Relaxed structures: Zn6S3Se2Te

In Zn6S3Se2Te, every Zn atom was replaced by Cd or Hg. Each began in the structure of Zn6S3Se2Te, and the atoms and the lattice relaxed within its symmetry.

Zn6S3Se2Te (P-4m2), relaxed in PBEsol (our DFT code):
{"group": "P-4m2", "cell": {"a": 3.944, "c": 16.646}, "sites": [["S", "1b", 0.5, 0.5, 0], ["S", "2f", 0.5, 0.5, 0.3241], ["Se", "2e", 0, 0, 0.162], ["Te", "1d", 0, 0, 0.5], ["Zn", "2g", 0, 0.5, 0.0766], ["Zn", "2g", 0, 0.5, 0.401], ["Zn", "2g", 0, 0.5, 0.7526]]}

Zn6S3Se2Te (P-4m2), relaxed in BEEF-vdW (VASP):
{"group": "P-4m2", "cell": {"a": 4.038, "c": 17.049}, "sites": [["S", "1b", 0.5, 0.5, 0], ["S", "2f", 0.5, 0.5, 0.324], ["Se", "2e", 0, 0, 0.162], ["Te", "1d", 0, 0, 0.5], ["Zn", "2g", 0, 0.5, 0.0768], ["Zn", "2g", 0, 0.5, 0.4013], ["Zn", "2g", 0, 0.5, 0.7528]]}

Zn6S3Se2Te (P-4m2), relaxed in LDA (CP2K):
{"group": "P-4m2", "cell": {"a": 3.912, "c": 16.509}, "sites": [["S", "1b", 0.5, 0.5, 0], ["S", "2f", 0.5, 0.5, 0.3241], ["Se", "2e", 0, 0, 0.162], ["Te", "1d", 0, 0, 0.5], ["Zn", "2g", 0, 0.5, 0.0766], ["Zn", "2g", 0, 0.5, 0.4008], ["Zn", "2g", 0, 0.5, 0.7525]]}

Cd6S3Se2Te (P-4m2), relaxed in PBEsol (our DFT code):
{"group": "P-4m2", "cell": {"a": 4.266, "c": 17.981}, "sites": [["Cd", "2g", 0, 0.5, 0.077], ["Cd", "2g", 0, 0.5, 0.402], ["Cd", "2g", 0, 0.5, 0.7527], ["S", "1b", 0.5, 0.5, 0], ["S", "2f", 0.5, 0.5, 0.3245], ["Se", "2e", 0, 0, 0.1622], ["Te", "1d", 0, 0, 0.5]]}

Cd6S3Se2Te (P-4m2), relaxed in BEEF-vdW (VASP):
{"group": "P-4m2", "cell": {"a": 4.381, "c": 18.471}, "sites": [["Cd", "2g", 0, 0.5, 0.0771], ["Cd", "2g", 0, 0.5, 0.4022], ["Cd", "2g", 0, 0.5, 0.7527], ["S", "1b", 0.5, 0.5, 0], ["S", "2f", 0.5, 0.5, 0.3245], ["Se", "2e", 0, 0, 0.1622], ["Te", "1d", 0, 0, 0.5]]}

Cd6S3Se2Te (P-4m2), relaxed in LDA (CP2K):
{"group": "P-4m2", "cell": {"a": 4.244, "c": 17.87}, "sites": [["Cd", "2g", 0, 0.5, 0.0773], ["Cd", "2g", 0, 0.5, 0.4021], ["Cd", "2g", 0, 0.5, 0.7531], ["S", "1b", 0.5, 0.5, 0], ["S", "2f", 0.5, 0.5, 0.3244], ["Se", "2e", 0, 0, 0.1621], ["Te", "1d", 0, 0, 0.5]]}

Hg6S3Se2Te (P-4m2), relaxed in PBEsol (our DFT code):
{"group": "P-4m2", "cell": {"a": 4.299, "c": 18.136}, "sites": [["Hg", "2g", 0, 0.5, 0.077], ["Hg", "2g", 0, 0.5, 0.4027], ["Hg", "2g", 0, 0.5, 0.7524], ["S", "1b", 0.5, 0.5, 0], ["S", "2f", 0.5, 0.5, 0.325], ["Se", "2e", 0, 0, 0.1624], ["Te", "1d", 0, 0, 0.5]]}
